Relaxed structures: HfZr3

One point defect at a time was put into HfZr3: Hf-on-Zr antisite (site 2 of 3); Zr interstitial; C interstitial. The perfect cell has 32 atoms. Its lattice was held, and the atoms relaxed.

A neutral Hf-on-Zr antisite (site 2 of 3) in HfZr3 (Pmm2), 32-atom cell, relaxed in r2SCAN:
{"group": "Imm2", "cell": {"a": 10.254, "b": 12.93, "c": 11.208}, "sites": [["Hf", "2a", 0, 0, 0.7509], ["Hf", "4d", 0, 0.1244, 0.5016], ["Hf", "4d", 0, 0.1248, 0.9997], ["Hf", "4d", 0, 0.375, 0.0012], ["Hf", "4d", 0, 0.375, 0.5005], ["Zr", "2a", 0, 0, 0.2507], ["Zr", "2b", 0, 0.5, 0.2508], ["Zr", "2b", 0, 0.5, 0.7507], ["Zr", "4c", 0.2492, 0, 0.917], ["Zr", "4c", 0.2499, 0.5, 0.9176], ["Zr", "4d", 0, 0.2495, 0.7511], ["Zr", "4d", 0, 0.25, 0.2507], ["Zr", "8e", 0.2491, 0.1244, 0.6668], ["Zr", "8e", 0.2498, 0.2495, 0.4181], ["Zr", "8e", 0.25, 0.1251, 0.1658]]}

A neutral Hf-on-Zr antisite (site 2 of 3) in HfZr3 (Pmm2), 32-atom cell, relaxed in PBEsol:
{"group": "Imm2", "cell": {"a": 10.168, "b": 12.72, "c": 11.013}, "sites": [["Hf", "2a", 0, 0, 0.7508], ["Hf", "4d", 0, 0.1245, 0.5012], ["Hf", "4d", 0, 0.1249, 0.9997], ["Hf", "4d", 0, 0.375, 0.0008], ["Hf", "4d", 0, 0.375, 0.5002], ["Zr", "2a", 0, 0, 0.2505], ["Zr", "2b", 0, 0.5, 0.2507], ["Zr", "2b", 0, 0.5, 0.7505], ["Zr", "4c", 0.2492, 0, 0.9172], ["Zr", "4c", 0.25, 0.5, 0.9176], ["Zr", "4d", 0, 0.2495, 0.7509], ["Zr", "4d", 0, 0.25, 0.2507], ["Zr", "8e", 0.2491, 0.1246, 0.667], ["Zr", "8e", 0.2498, 0.2496, 0.4181], ["Zr", "8e", 0.25, 0.3749, 0.6662]]}

A neutral Zr interstitial in HfZr3 (Pmm2), 32-atom cell, relaxed in r2SCAN (doubtful: the result may have an error that comes from the set-up or the analysis):
33
Lattice="-6.4649 -5.1271 -5.604 6.4649 -5.1271 5.604 -6.4649 -5.1271 5.604" pbc="T T T"
Zr -4.811 -5.223 -2.739
Zr -8.13 -7.68 -0.883
Zr -4.827 -7.676 -0.828
Zr -1.665 -2.573 -0.755
Hf -6.478 -5.148 -0.049
Hf -3.307 -10.228 0.122
Hf -0.024 -10.228 0.122
Hf -3.292 -5.099 0.12
Hf -0.039 -5.099 0.12
Zr -1.665 -7.644 0.919
Zr -9.675 -7.74 1.908
Zr -6.585 -7.74 1.908
Zr -0.078 -2.547 1.974
Zr -3.762 -7.61 2.23
Zr 0.432 -7.61 2.23
Zr -1.665 -10.266 2.792
Zr -1.665 -5.088 2.826
Zr -4.984 -10.35 2.865
Zr -8.13 -10.229 2.888
Zr -5.06 -4.988 2.894
Zr 1.729 -4.988 2.894
Zr -8.13 -13.069 4.058
Zr -1.665 -7.721 4.596
Zr -4.968 -12.803 4.776
Zr -5.057 -7.679 4.778
Zr 1.727 -7.679 4.778
Hf -3.317 -10.276 5.555
Hf -3.276 -5.129 5.568
Hf -0.054 -5.129 5.568
Zr -3.266 -7.694 7.281
Zr -0.064 -7.694 7.281
Zr 3.212 -7.674 7.578
Zr -1.665 -10.364 8.221

A neutral Zr interstitial in HfZr3 (Pmm2), 32-atom cell, relaxed in PBEsol (doubtful: the result may have an error that comes from the set-up or the analysis):
33
Lattice="-6.3602 -5.0842 -5.5063 6.3602 -5.0842 5.5063 -6.3602 -5.0842 5.5063" pbc="T T T"
Zr -4.72 -5.176 -2.7
Zr -7.998 -7.615 -0.858
Zr -4.737 -7.605 -0.811
Zr -1.638 -2.555 -0.715
Hf -6.379 -5.104 -0.071
Hf -3.245 -10.132 0.114
Hf -0.031 -10.132 0.114
Hf -3.256 -5.052 0.126
Hf -0.02 -5.052 0.126
Zr -1.638 -7.558 0.887
Zr -9.497 -7.689 1.885
Zr -6.5 -7.689 1.885
Zr -0.078 -2.519 1.966
Zr -3.732 -7.553 2.218
Zr 0.456 -7.553 2.218
Zr -1.638 -10.159 2.739
Zr -4.916 -10.26 2.807
Zr -7.998 -10.172 2.846
Zr -1.638 -5.048 2.77
Zr -4.983 -4.943 2.841
Zr 1.706 -4.943 2.841
Zr -7.998 -12.99 3.937
Zr -1.638 -7.642 4.503
Zr -4.9 -12.689 4.695
Zr -4.995 -7.604 4.715
Zr 1.719 -7.604 4.715
Hf -3.258 -10.188 5.435
Hf -3.227 -5.083 5.467
Hf -0.049 -5.083 5.467
Zr -3.23 -7.641 7.134
Zr -0.047 -7.641 7.134
Zr 3.161 -7.603 7.472
Zr -1.638 -10.308 8.063

A neutral C interstitial in HfZr3 (Pmm2), 32-atom cell, relaxed in r2SCAN:
33
Lattice="-6.4649 -5.1271 -5.604 6.4649 -5.1271 5.604 -6.4649 -5.1271 5.604" pbc="T T T"
Zr -4.8 -5.096 -2.783
Zr -8.057 -7.624 -0.898
Zr -4.8 -7.62 -0.885
Zr -1.543 -7.624 -0.898
Zr -1.57 -2.513 -0.89
Hf -12.882 -10.221 0.032
Hf -9.647 -10.221 0.032
Hf -6.395 -10.217 0.044
Hf -3.205 -10.217 0.044
Hf -3.178 -5.088 0.031
Hf 0.046 -5.086 0.04
C -4.8 -8.948 0.959
Zr -9.648 -7.658 1.893
Zr 0.049 -7.658 1.893
Zr -6.393 -7.634 1.887
Zr -3.206 -7.634 1.887
Zr -3.171 -2.528 1.892
Zr 0.05 -2.528 1.893
Zr -8.05 -10.239 2.844
Zr -4.8 -10.243 2.822
Zr -1.55 -10.239 2.844
Zr -1.557 -5.1 2.841
Zr 1.665 -5.126 2.812
Zr -4.8 -5.083 2.852
Zr -4.8 -12.765 4.732
Zr 1.665 -7.65 4.705
Zr -4.8 -7.624 4.731
Zr -1.565 -7.64 4.714
Hf -3.181 -10.214 5.644
Hf 0.044 -10.215 5.635
Zr -3.185 -7.655 7.497
Zr 0.036 -7.655 7.496
Zr -1.578 -10.227 8.445

A neutral C interstitial in HfZr3 (Pmm2), 32-atom cell, relaxed in PBEsol:
33
Lattice="-6.3602 -5.0842 -5.5063 6.3602 -5.0842 5.5063 -6.3602 -5.0842 5.5063" pbc="T T T"
Zr -4.722 -5.049 -2.74
Zr -7.929 -7.567 -0.886
Zr -4.722 -7.553 -0.879
Zr -1.515 -7.567 -0.886
Zr -1.543 -2.499 -0.873
Hf -12.668 -10.136 0.025
Hf -9.496 -10.136 0.025
Hf -6.302 -10.136 0.035
Hf -3.142 -10.136 0.035
Hf 0.041 -5.05 0.043
Hf -3.126 -5.043 0.028
C -4.722 -8.87 0.943
Zr -6.301 -7.567 1.861
Zr -3.143 -7.567 1.861
Zr 0.055 -7.592 1.869
Zr -3.121 -2.507 1.864
Zr 0.043 -2.502 1.856
Zr -4.722 -10.157 2.783
Zr -7.922 -10.148 2.797
Zr -1.522 -10.148 2.797
Zr -1.532 -5.051 2.789
Zr 1.638 -5.07 2.76
Zr -4.722 -5.041 2.801
Zr -1.541 -7.584 4.633
Zr 1.638 -7.586 4.621
Zr -4.722 -12.666 4.652
Zr -4.722 -7.573 4.653
Hf -3.125 -10.134 5.55
Hf 0.042 -10.128 5.534
Zr -3.138 -12.676 7.376
Zr -3.127 -7.586 7.363
Zr 0.037 -7.591 7.37
Zr -1.551 -10.135 8.295
